Relaxed structures: TiWAl6

In TiWAl6, one Al atom in 18 (next to 8 Al, 1 Ti and 3 W) was replaced by Ge or Sn. All runs used one cell of 24 atoms, in which the atoms and the lattice relaxed.

Ge substituting for Al (next to 8 Al, 1 Ti and 3 W) in TiWAl6 (C2/m), 1 in 18, relaxed in PBE (GPAW):
24
Lattice="-4.6351 -5.735 0.0098 -4.6351 5.735 0.0098 3.1478 0 -6.9865" pbc="T T T"
Al -4.185 -1.91 -6.085
Al 0.465 0 -6.101
Al -4.185 1.91 -6.085
Al -2.242 -3.823 -5.228
Al -2.224 0 -5.177
Al -2.242 3.823 -5.228
Al -0.327 -1.907 -4.369
Al -4.974 0 -4.355
Al -0.327 1.907 -4.369
Ti -3.058 -1.917 -3.485
Ti -3.058 1.917 -3.485
Ti -7.689 0 -3.438
Al -5.79 -1.919 -2.619
Al -1.145 0 -2.604
Al -5.79 1.919 -2.619
Al -3.92 -3.788 -1.752
Al -3.824 0 -1.761
Al -3.92 3.788 -1.752
Al -1.943 -1.918 -0.865
Ge -6.594 0 -0.894
Al -1.943 1.918 -0.865
W -4.641 -1.863 0.01
W -9.263 0 0.009
W -4.641 1.863 0.01

Sn substituting for Al (next to 8 Al, 1 Ti and 3 W) in TiWAl6 (C2/m), 1 in 18, relaxed in PBE (GPAW):
24
Lattice="-4.6648 -5.7853 0.0045 -4.6648 5.7853 0.0045 3.1599 0 -7.0178" pbc="T T T"
W -1.49 -2.027 -7.001
W 3.125 0 -7.013
W -1.49 2.027 -7.001
Al 0.437 0 -6.153
Al -4.223 -1.971 -6.073
Al -4.223 1.971 -6.073
Al -2.28 -3.878 -5.239
Al -2.21 0 -5.236
Al -2.28 3.878 -5.239
Al -0.344 -1.901 -4.4
Al -4.991 0 -4.375
Al -0.344 1.901 -4.4
Ti -3.081 -1.93 -3.505
Ti 1.577 0 -3.52
Ti -3.081 1.93 -3.505
Al -5.804 -1.977 -2.679
Al -5.804 1.977 -2.679
Al -1.171 0 -2.614
Al -3.964 -3.845 -1.798
Al -3.964 3.845 -1.798
Al -3.827 0 -1.719
Al -1.97 -1.953 -0.871
Sn -6.596 0 -0.88
Al -1.97 1.953 -0.871
